Relaxed structures: CuCl

The crystal structure of CuCl was changed from I41/amd to P42/ncm, CsCl type, zinc blende or wurtzite. The composition was held, and the atoms and the lattice relaxed within each structure's symmetry.

CuCl (I41/amd), unstable to distortion according to a learned potential, relaxed in PBE+D3(BJ) (GPAW):
{"group": "I4_1/amd", "origin": 2, "cell": {"a": 6.084, "c": 8.758}, "sites": [["Cl", "8e", 0, 0.25, 0.1727], ["Cu", "8c", 0, 0, 0]]}

CuCl (P42/ncm), relaxed in PBE+D3(BJ) (GPAW):
{"group": "P4_2/ncm", "origin": 2, "cell": {"a": 3.864, "c": 11.295}, "sites": [["Cl", "4e", 0.25, 0.25, 0.3518], ["Cu", "4c", 0, 0, 0.5]]}

CuCl (Pm-3m), unstable to distortion according to a learned potential, relaxed in PBE+D3(BJ) (GPAW):
{"group": "Pm-3m", "cell": {"a": 3.146}, "sites": [["Cl", "1b", 0.5, 0.5, 0.5], ["Cu", "1a", 0, 0, 0]]}

CuCl (F-43m), relaxed in PBE+D3(BJ) (GPAW):
{"group": "F-43m", "cell": {"a": 5.355}, "sites": [["Cl", "4d", 0.25, 0.25, 0.75], ["Cu", "4a", 0, 0, 0]]}

CuCl (P63mc), relaxed in PBE+D3(BJ) (GPAW):
{"group": "P6_3mc", "cell": {"a": 3.753, "c": 6.289}, "sites": [["Cl", "2b", "1/3", "2/3", 0.3705], ["Cu", "2b", "1/3", "2/3", 0.0055]]}
